Relaxed structures from a DFT study of Zn on Mo's site in MoSe2 (P63/mmc)

They can include metastable forms and reference structures, such as a clean host or a free molecule. Learned potentials proposed many of the starting structures, and made any amorphous part.

A periodic cell (Mo17Se36Zn, charge +2), relaxed in HSE06:
54
Lattice="9.916 0 0 4.958 8.5875 0 0 0 13.0926" pbc="T T T"
Se 7.965 0.773 1.425
Se 1.874 0.781 1.561
Se 4.933 0.935 1.692
Se 6.63 3.835 1.722
Se 4.968 6.65 1.672
Se 8.321 6.64 1.661
Se 11.51 6.618 1.699
Se 3.24 3.793 1.782
Se 9.886 3.915 1.756
Zn 9.84 1.669 2.653
Mo 6.569 1.898 3.309
Mo 4.951 4.763 3.345
Mo 6.689 7.545 3.301
Mo 13.173 7.604 3.265
Mo 3.356 1.851 3.389
Mo 11.545 4.84 3.448
Mo 8.222 4.884 3.422
Mo 9.913 7.632 3.359
Se 8.435 1.077 4.734
Se 1.65 0.964 4.87
Se 4.95 6.723 4.928
Se 5.015 0.958 4.993
Se 3.301 3.811 5.01
Se 6.612 3.801 4.992
Se 11.611 6.778 5.009
Se 9.887 3.993 5.059
Se 8.25 6.75 5.065
Se 3.302 1.904 8.133
Se 6.618 1.903 8.133
Se 9.917 1.909 8.143
Se 4.959 4.776 8.13
Se 8.273 4.773 8.132
Se 11.559 4.773 8.13
Se 6.613 7.645 8.134
Se 9.918 7.639 8.138
Se 13.222 7.645 8.131
Mo 6.619 3.825 9.749
Mo 1.659 0.963 9.77
Mo 4.966 0.964 9.761
Mo 8.271 0.961 9.771
Mo 3.31 3.824 9.75
Mo 9.923 3.825 9.764
Mo 4.965 6.69 9.755
Mo 8.269 6.688 9.756
Mo 11.577 6.688 9.756
Se 3.311 1.919 11.396
Se 6.608 1.921 11.394
Se 9.918 1.914 11.408
Se 4.959 4.772 11.387
Se 8.26 4.775 11.394
Se 11.576 4.775 11.394
Se 6.612 7.631 11.396
Se 9.919 7.636 11.395
Se 13.224 7.629 11.394

A periodic cell (Mo17Se36Zn, net moment 2 μB), relaxed in HSE06:
54
Lattice="9.916 0 0 4.958 8.5875 0 0 0 13.0926" pbc="T T T"
Se 1.726 0.857 1.616
Se 4.957 0.935 1.597
Se 6.618 3.814 1.647
Se 9.879 3.942 1.615
Se 4.961 6.676 1.637
Se 8.29 6.699 1.57
Se 11.544 6.695 1.587
Se 8.265 0.945 1.703
Se 3.273 3.801 1.656
Mo 3.362 1.862 3.267
Mo 6.532 1.894 3.271
Zn 10.064 2.017 3.277
Mo 4.947 4.765 3.269
Mo 8.228 4.892 3.271
Mo 11.554 4.861 3.271
Mo 6.684 7.534 3.268
Mo 9.911 7.632 3.269
Mo 13.169 7.555 3.266
Se 8.26 0.946 4.841
Se 1.723 0.856 4.918
Se 4.953 0.934 4.941
Se 3.273 3.8 4.882
Se 6.617 3.816 4.894
Se 9.88 3.949 4.931
Se 4.96 6.678 4.898
Se 8.29 6.7 4.968
Se 11.549 6.7 4.95
Se 3.302 1.907 8.18
Se 6.61 1.906 8.18
Se 9.915 1.907 8.179
Se 4.954 4.769 8.18
Se 8.259 4.769 8.181
Se 11.566 4.769 8.179
Se 6.606 7.631 8.182
Se 9.915 7.634 8.184
Se 13.22 7.633 8.18
Mo 1.654 0.956 9.816
Mo 4.96 0.959 9.816
Mo 8.267 0.958 9.816
Mo 3.305 3.818 9.816
Mo 6.611 3.818 9.816
Mo 9.917 3.819 9.816
Mo 4.959 6.68 9.817
Mo 8.263 6.68 9.816
Mo 11.572 6.68 9.816
Se 9.915 7.632 11.448
Se 3.302 1.907 11.453
Se 6.611 1.906 11.453
Se 9.915 1.908 11.453
Se 4.954 4.767 11.452
Se 8.259 4.768 11.451
Se 11.566 4.769 11.452
Se 6.607 7.63 11.451
Se 13.219 7.633 11.452

A periodic cell (Mo17Se36Zn, charge -1, net moment 1 μB), relaxed in HSE06:
54
Lattice="9.916 0 0 4.958 8.5875 0 0 0 13.0926" pbc="T T T"
Se 1.726 0.881 1.613
Se 4.963 0.943 1.612
Se 8.22 0.925 1.63
Se 9.896 3.925 1.616
Se 4.961 6.69 1.644
Se 8.288 6.698 1.58
Se 11.558 6.697 1.602
Se 3.28 3.802 1.659
Se 6.625 3.81 1.653
Mo 3.363 1.861 3.269
Mo 6.547 1.878 3.271
Zn 9.968 1.952 3.275
Mo 4.952 4.77 3.269
Mo 8.246 4.883 3.27
Mo 11.557 4.86 3.27
Mo 6.68 7.56 3.268
Mo 9.913 7.631 3.269
Mo 13.169 7.583 3.269
Se 1.724 0.88 4.923
Se 4.962 0.941 4.927
Se 8.216 0.925 4.912
Se 3.279 3.802 4.88
Se 6.625 3.81 4.887
Se 9.896 3.929 4.927
Se 4.961 6.69 4.894
Se 11.559 6.697 4.936
Se 8.288 6.698 4.959
Se 3.304 1.908 8.178
Se 6.611 1.907 8.177
Se 9.916 1.908 8.178
Se 4.956 4.77 8.18
Se 8.262 4.77 8.178
Se 11.568 4.77 8.177
Se 6.609 7.633 8.179
Se 9.916 7.636 8.182
Se 13.222 7.635 8.177
Mo 1.657 0.957 9.816
Mo 4.961 0.961 9.816
Mo 8.266 0.957 9.816
Mo 3.306 3.818 9.816
Mo 6.614 3.818 9.816
Mo 9.919 3.821 9.816
Mo 4.96 6.683 9.816
Mo 8.264 6.681 9.816
Mo 11.575 6.681 9.815
Se 9.917 7.633 11.45
Se 3.304 1.907 11.455
Se 6.612 1.907 11.455
Se 9.916 1.908 11.454
Se 4.957 4.769 11.452
Se 8.262 4.769 11.453
Se 11.568 4.77 11.454
Se 6.61 7.633 11.453
Se 13.221 7.634 11.454

A periodic cell (Mo17Se36Zn, charge +1, net moment 1 μB), relaxed in DD-RSH-CAM:
54
Lattice="9.916 0 0 4.958 8.5875 0 0 0 13.0926" pbc="T T T"
Se 1.783 0.821 1.589
Se 5.008 0.944 1.611
Se 6.609 3.814 1.645
Se 9.866 4.007 1.587
Se 4.957 6.658 1.637
Se 8.293 6.705 1.553
Se 11.578 6.729 1.61
Se 8.364 0.998 1.746
Se 3.25 3.787 1.656
Mo 3.36 1.82 3.259
Mo 6.565 1.917 3.299
Zn 10.163 2.068 3.256
Mo 4.936 4.749 3.276
Mo 8.196 4.904 3.274
Mo 11.521 4.868 3.263
Mo 6.681 7.505 3.272
Mo 9.924 7.643 3.274
Mo 13.216 7.578 3.288
Se 1.742 0.831 4.929
Se 4.964 0.939 4.947
Se 8.295 0.966 4.885
Se 3.237 3.78 4.875
Se 6.606 3.83 4.92
Se 9.865 3.979 4.941
Se 4.963 6.653 4.918
Se 11.563 6.706 4.944
Se 8.291 6.701 4.99
Se 3.314 1.912 8.18
Se 6.622 1.91 8.178
Se 9.927 1.914 8.18
Se 4.961 4.773 8.181
Se 8.269 4.775 8.182
Se 11.578 4.776 8.179
Se 6.617 7.636 8.184
Se 9.927 7.641 8.183
Se 13.231 7.641 8.179
Mo 1.665 0.963 9.817
Mo 4.973 0.966 9.815
Mo 8.279 0.964 9.816
Mo 3.316 3.823 9.817
Mo 6.621 3.824 9.814
Mo 9.929 3.827 9.816
Mo 4.968 6.687 9.816
Mo 8.275 6.688 9.815
Mo 11.585 6.688 9.816
Se 8.268 4.775 11.448
Se 6.617 7.635 11.449
Se 9.928 7.639 11.448
Se 3.315 1.912 11.454
Se 6.622 1.912 11.452
Se 9.925 1.915 11.453
Se 4.963 4.772 11.451
Se 11.577 4.777 11.452
Se 13.23 7.641 11.453

A periodic cell (Mo17Se36Zn), relaxed in DD-RSH-CAM:
54
Lattice="9.916 0 0 4.958 8.5875 0 0 0 13.0926" pbc="T T T"
Se 8.295 6.701 1.547
Se 1.79 0.827 1.585
Se 5.017 0.949 1.626
Se 6.617 3.808 1.65
Se 9.877 4.008 1.592
Se 4.953 6.675 1.644
Se 11.59 6.737 1.623
Se 8.318 0.977 1.685
Se 3.258 3.792 1.655
Zn 10.107 2.026 3.238
Mo 3.363 1.824 3.255
Mo 6.584 1.908 3.301
Mo 4.946 4.758 3.276
Mo 8.186 4.918 3.275
Mo 11.525 4.869 3.258
Mo 6.689 7.489 3.269
Mo 9.917 7.638 3.275
Mo 13.215 7.597 3.299
Se 1.745 0.849 4.913
Se 4.972 0.946 4.931
Se 8.25 0.938 4.946
Se 3.244 3.782 4.868
Se 6.613 3.822 4.92
Se 9.877 3.969 4.923
Se 4.965 6.666 4.92
Se 11.567 6.702 4.934
Se 8.291 6.704 4.997
Se 3.315 1.913 8.18
Se 6.621 1.913 8.178
Se 9.928 1.915 8.18
Se 4.963 4.774 8.182
Se 8.272 4.776 8.181
Se 11.578 4.776 8.179
Se 6.618 7.639 8.183
Se 9.928 7.642 8.183
Se 13.232 7.641 8.178
Mo 1.668 0.963 9.819
Mo 4.973 0.967 9.817
Mo 8.279 0.965 9.816
Mo 3.316 3.824 9.818
Mo 6.623 3.825 9.817
Mo 9.93 3.828 9.817
Mo 4.97 6.688 9.817
Mo 8.276 6.688 9.817
Mo 11.586 6.689 9.817
Se 3.316 1.912 11.457
Se 6.623 1.913 11.455
Se 9.926 1.915 11.455
Se 4.965 4.774 11.453
Se 8.271 4.775 11.451
Se 11.578 4.778 11.455
Se 6.618 7.637 11.453
Se 9.929 7.639 11.451
Se 13.231 7.641 11.455

A periodic cell (Mo17Se36Zn, charge -1, net moment 3 μB), relaxed in DD-RSH-CAM:
54
Lattice="9.916 0 0 4.958 8.5875 0 0 0 13.0926" pbc="T T T"
Se 1.73 0.89 1.594
Se 4.981 0.943 1.609
Se 8.24 0.927 1.627
Se 9.893 3.913 1.608
Se 4.959 6.682 1.644
Se 8.282 6.693 1.601
Se 11.556 6.693 1.607
Se 3.276 3.804 1.654
Se 6.622 3.806 1.656
Mo 3.359 1.856 3.26
Mo 6.553 1.877 3.283
Zn 9.982 1.962 3.273
Mo 4.947 4.762 3.27
Mo 11.551 4.847 3.275
Mo 8.256 4.85 3.274
Mo 6.671 7.586 3.266
Mo 9.92 7.638 3.269
Mo 13.167 7.596 3.26
Se 1.71 0.89 4.925
Se 4.955 0.94 4.931
Se 8.225 0.938 4.92
Se 3.277 3.798 4.882
Se 6.617 3.816 4.896
Se 9.901 3.927 4.947
Se 4.955 6.689 4.886
Se 8.281 6.695 4.938
Se 11.567 6.706 4.931
Se 3.304 1.907 8.177
Se 6.611 1.906 8.175
Se 9.916 1.908 8.178
Se 4.955 4.77 8.179
Se 8.262 4.77 8.177
Se 11.567 4.77 8.176
Se 6.608 7.633 8.178
Se 9.915 7.633 8.18
Se 13.222 7.635 8.176
Mo 1.657 0.956 9.816
Mo 4.962 0.96 9.816
Mo 8.266 0.957 9.816
Mo 3.306 3.818 9.816
Mo 6.614 3.818 9.814
Mo 9.919 3.822 9.816
Mo 4.96 6.683 9.817
Mo 8.264 6.681 9.816
Mo 11.575 6.682 9.816
Se 3.304 1.906 11.456
Se 6.612 1.907 11.455
Se 9.916 1.908 11.454
Se 4.957 4.768 11.453
Se 8.261 4.769 11.454
Se 11.567 4.77 11.455
Se 6.609 7.633 11.455
Se 9.916 7.632 11.451
Se 13.22 7.635 11.457

A periodic cell (Mo17Se36Zn, charge -2), relaxed in DD-RSH-CAM:
54
Lattice="9.916 0 0 4.958 8.5875 0 0 0 13.0926" pbc="T T T"
Se 1.731 0.895 1.616
Se 4.974 0.934 1.585
Se 8.226 0.934 1.641
Se 9.901 3.922 1.611
Se 8.283 6.695 1.587
Se 11.56 6.709 1.595
Se 3.266 3.795 1.673
Se 6.619 3.808 1.65
Se 4.955 6.687 1.65
Mo 3.396 1.827 3.27
Mo 6.53 1.88 3.269
Zn 9.971 1.954 3.276
Mo 4.954 4.767 3.269
Mo 8.232 4.875 3.269
Mo 11.543 4.885 3.268
Mo 6.681 7.562 3.269
Mo 9.919 7.64 3.269
Mo 13.168 7.584 3.271
Se 1.733 0.894 4.922
Se 8.222 0.93 4.904
Se 3.265 3.796 4.864
Se 6.619 3.808 4.886
Se 9.901 3.923 4.929
Se 4.956 6.686 4.89
Se 11.559 6.705 4.943
Se 4.976 0.932 4.954
Se 8.284 6.694 4.951
Se 3.304 1.907 8.175
Se 6.612 1.906 8.174
Se 9.916 1.909 8.176
Se 4.956 4.77 8.178
Se 8.263 4.769 8.175
Se 11.567 4.769 8.174
Se 6.608 7.634 8.175
Se 9.915 7.636 8.181
Se 13.221 7.637 8.173
Mo 1.658 0.955 9.816
Mo 4.962 0.961 9.817
Mo 8.266 0.957 9.816
Mo 3.305 3.818 9.816
Mo 6.615 3.818 9.816
Mo 9.919 3.823 9.816
Mo 4.96 6.684 9.816
Mo 8.263 6.68 9.816
Mo 11.575 6.681 9.815
Se 3.302 1.906 11.459
Se 6.614 1.906 11.459
Se 9.916 1.908 11.456
Se 4.956 4.769 11.454
Se 8.262 4.769 11.456
Se 11.568 4.77 11.457
Se 6.609 7.634 11.457
Se 9.917 7.631 11.451
Se 13.221 7.636 11.458

A periodic cell (Mo17Se36Zn, charge -3, net moment 1 μB), relaxed in DD-RSH-CAM:
54
Lattice="9.916 0 0 4.958 8.5875 0 0 0 13.0926" pbc="T T T"
Se 1.702 0.907 1.619
Se 4.951 0.936 1.581
Se 9.904 3.924 1.603
Se 8.28 6.706 1.582
Se 11.553 6.699 1.596
Se 8.225 0.936 1.65
Se 3.287 3.804 1.661
Se 6.638 3.8 1.662
Se 4.956 6.685 1.656
Mo 6.519 1.848 3.268
Mo 3.391 1.855 3.272
Zn 9.994 1.978 3.271
Mo 4.961 4.759 3.27
Mo 8.262 4.893 3.267
Mo 11.572 4.866 3.267
Mo 6.682 7.558 3.273
Mo 9.9 7.641 3.27
Mo 13.155 7.574 3.273
Se 1.709 0.903 4.928
Se 8.223 0.932 4.893
Se 3.285 3.806 4.878
Se 6.641 3.8 4.872
Se 9.904 3.915 4.927
Se 4.956 6.682 4.89
Se 11.551 6.694 4.944
Se 4.955 0.935 4.959
Se 8.283 6.7 4.957
Se 3.302 1.906 8.17
Se 6.612 1.904 8.17
Se 9.915 1.909 8.174
Se 4.957 4.77 8.175
Se 8.264 4.769 8.172
Se 11.565 4.769 8.17
Se 6.607 7.633 8.171
Se 9.914 7.635 8.178
Se 13.22 7.638 8.168
Mo 1.659 0.954 9.815
Mo 4.96 0.962 9.817
Mo 8.265 0.956 9.816
Mo 3.305 3.816 9.816
Mo 6.616 3.816 9.815
Mo 9.918 3.825 9.817
Mo 4.959 6.685 9.816
Mo 8.26 6.68 9.816
Mo 11.576 6.68 9.814
Se 3.301 1.905 11.462
Se 6.614 1.903 11.464
Se 9.916 1.907 11.458
Se 4.958 4.768 11.457
Se 8.261 4.768 11.46
Se 11.567 4.769 11.461
Se 6.609 7.634 11.461
Se 9.917 7.631 11.454
Se 13.22 7.636 11.461

A periodic cell (Mo17Se36Zn, charge -4), relaxed in DD-RSH-CAM:
54
Lattice="9.916 0 0 4.958 8.5875 0 0 0 13.0926" pbc="T T T"
Se 1.697 0.909 1.635
Se 4.963 0.936 1.571
Se 8.217 0.924 1.626
Se 6.616 3.815 1.638
Se 9.906 3.912 1.605
Se 4.963 6.677 1.649
Se 8.276 6.697 1.606
Se 11.561 6.704 1.578
Se 3.276 3.795 1.656
Mo 3.396 1.848 3.267
Mo 6.51 1.884 3.256
Zn 9.934 1.95 3.261
Mo 4.951 4.761 3.262
Mo 8.251 4.851 3.256
Mo 11.561 4.875 3.258
Mo 6.666 7.574 3.27
Mo 9.924 7.64 3.262
Mo 13.16 7.551 3.266
Se 1.719 0.898 4.916
Se 8.225 0.921 4.889
Se 3.273 3.801 4.869
Se 6.622 3.814 4.872
Se 9.905 3.895 4.904
Se 4.96 6.672 4.889
Se 8.283 6.688 4.919
Se 11.558 6.697 4.946
Se 4.975 0.935 4.952
Se 13.221 7.638 8.149
Se 3.304 1.906 8.153
Se 6.616 1.902 8.153
Se 9.918 1.911 8.16
Se 4.959 4.771 8.155
Se 8.262 4.769 8.155
Se 11.568 4.768 8.155
Se 6.608 7.629 8.152
Se 9.917 7.635 8.162
Mo 1.663 0.948 9.798
Mo 4.962 0.964 9.803
Mo 8.265 0.954 9.801
Mo 3.308 3.817 9.801
Mo 6.615 3.813 9.801
Mo 9.917 3.83 9.804
Mo 4.958 6.685 9.802
Mo 8.259 6.678 9.802
Mo 11.579 6.678 9.801
Se 3.302 1.905 11.449
Se 9.92 1.908 11.443
Se 4.96 4.769 11.447
Se 8.258 4.769 11.449
Se 11.57 4.769 11.449
Se 6.61 7.634 11.45
Se 9.919 7.632 11.441
Se 13.22 7.639 11.45
Se 6.617 1.903 11.454

A periodic cell (Mo17Se36Zn, charge +2), relaxed in DD-RSH-CAM:
54
Lattice="9.916 0 0 4.958 8.5875 0 0 0 13.0926" pbc="T T T"
Se 7.963 0.771 1.423
Se 1.883 0.776 1.554
Se 4.935 0.935 1.694
Se 6.628 3.835 1.719
Se 9.886 3.929 1.746
Se 4.968 6.649 1.67
Se 8.32 6.642 1.659
Se 11.513 6.62 1.7
Se 3.241 3.794 1.778
Zn 9.845 1.675 2.657
Mo 6.571 1.901 3.312
Mo 4.95 4.763 3.345
Mo 6.687 7.542 3.302
Mo 13.177 7.602 3.269
Mo 3.355 1.853 3.388
Mo 11.546 4.838 3.447
Mo 8.219 4.883 3.42
Mo 9.912 7.631 3.36
Se 8.431 1.074 4.744
Se 1.649 0.961 4.873
Se 4.95 6.72 4.932
Se 5.014 0.959 4.993
Se 3.301 3.811 5.011
Se 6.611 3.803 4.994
Se 11.611 6.776 5.009
Se 9.885 3.992 5.058
Se 8.249 6.748 5.067
Se 3.302 1.904 8.132
Se 6.618 1.902 8.133
Se 9.917 1.909 8.143
Se 4.958 4.776 8.129
Se 8.273 4.773 8.132
Se 11.558 4.772 8.13
Se 6.612 7.645 8.133
Se 9.918 7.639 8.138
Se 13.222 7.645 8.13
Mo 3.31 3.824 9.75
Mo 6.619 3.825 9.748
Mo 1.659 0.963 9.77
Mo 4.966 0.964 9.76
Mo 8.272 0.961 9.771
Mo 9.924 3.825 9.764
Mo 4.965 6.69 9.754
Mo 8.269 6.688 9.755
Mo 11.577 6.688 9.755
Se 3.311 1.918 11.397
Se 6.608 1.921 11.394
Se 9.917 1.913 11.409
Se 4.959 4.772 11.388
Se 8.26 4.775 11.395
Se 11.576 4.775 11.395
Se 6.612 7.631 11.397
Se 9.918 7.635 11.395
Se 13.223 7.629 11.394

A periodic cell (Mo17Se36Zn, net moment 2 μB), relaxed in DD-RSH-CAM:
54
Lattice="9.916 0 0 4.958 8.5875 0 0 0 13.0926" pbc="T T T"
Se 1.73 0.854 1.61
Se 4.957 0.935 1.596
Se 6.618 3.814 1.646
Se 9.878 3.948 1.608
Se 4.962 6.675 1.635
Se 8.29 6.7 1.569
Se 11.544 6.696 1.585
Se 8.262 0.943 1.696
Se 3.272 3.801 1.655
Mo 3.361 1.861 3.267
Mo 6.533 1.894 3.271
Zn 10.064 2.018 3.277
Mo 4.947 4.764 3.269
Mo 8.23 4.893 3.271
Mo 11.553 4.861 3.271
Mo 6.684 7.534 3.268
Mo 9.911 7.633 3.269
Mo 13.171 7.556 3.265
Se 8.256 0.944 4.849
Se 1.728 0.852 4.925
Se 4.953 0.933 4.942
Se 3.273 3.799 4.883
Se 6.617 3.816 4.895
Se 9.88 3.955 4.938
Se 4.96 6.677 4.9
Se 8.29 6.701 4.97
Se 11.549 6.701 4.952
Se 3.302 1.907 8.179
Se 6.61 1.905 8.179
Se 9.914 1.907 8.178
Se 4.954 4.768 8.179
Se 8.259 4.769 8.18
Se 11.566 4.769 8.178
Se 6.606 7.63 8.181
Se 9.914 7.634 8.183
Se 13.22 7.633 8.179
Mo 1.654 0.956 9.816
Mo 4.96 0.959 9.816
Mo 8.267 0.958 9.816
Mo 3.305 3.818 9.816
Mo 6.611 3.818 9.816
Mo 9.917 3.819 9.816
Mo 4.958 6.68 9.817
Mo 8.263 6.68 9.816
Mo 11.572 6.68 9.816
Se 9.915 7.632 11.449
Se 3.302 1.907 11.454
Se 6.611 1.906 11.454
Se 9.914 1.907 11.454
Se 4.954 4.767 11.453
Se 8.259 4.768 11.451
Se 11.566 4.768 11.453
Se 6.607 7.63 11.452
Se 13.219 7.633 11.453

A periodic cell (Mo17Se36Zn, charge -1, net moment 1 μB), relaxed in DD-RSH-CAM:
54
Lattice="9.916 0 0 4.958 8.5875 0 0 0 13.0926" pbc="T T T"
Se 1.728 0.879 1.607
Se 4.963 0.943 1.611
Se 8.218 0.924 1.623
Se 9.895 3.93 1.61
Se 4.961 6.689 1.643
Se 8.288 6.699 1.578
Se 11.559 6.698 1.601
Se 3.279 3.801 1.658
Se 6.626 3.81 1.652
Mo 3.361 1.86 3.269
Mo 6.548 1.878 3.271
Zn 9.966 1.952 3.275
Mo 4.952 4.77 3.269
Mo 8.248 4.883 3.27
Mo 11.555 4.859 3.27
Mo 6.679 7.561 3.268
Mo 9.913 7.631 3.269
Mo 13.17 7.584 3.269
Se 1.727 0.878 4.93
Se 4.962 0.941 4.928
Se 8.214 0.924 4.92
Se 3.279 3.801 4.881
Se 6.625 3.811 4.888
Se 9.896 3.933 4.934
Se 4.961 6.689 4.896
Se 11.559 6.698 4.937
Se 8.288 6.699 4.96
Se 3.304 1.908 8.177
Se 6.611 1.907 8.176
Se 9.916 1.908 8.177
Se 4.956 4.77 8.179
Se 8.262 4.77 8.177
Se 11.567 4.769 8.176
Se 6.609 7.633 8.178
Se 9.916 7.636 8.182
Se 13.221 7.635 8.176
Mo 1.657 0.957 9.816
Mo 4.962 0.961 9.817
Mo 8.266 0.957 9.816
Mo 3.306 3.818 9.816
Mo 6.614 3.818 9.815
Mo 9.919 3.822 9.816
Mo 4.96 6.683 9.816
Mo 8.264 6.681 9.816
Mo 11.575 6.681 9.815
Se 3.303 1.907 11.456
Se 6.612 1.907 11.456
Se 9.916 1.908 11.455
Se 4.957 4.769 11.453
Se 8.262 4.769 11.453
Se 11.568 4.77 11.454
Se 6.609 7.633 11.454
Se 9.917 7.633 11.45
Se 13.221 7.634 11.455
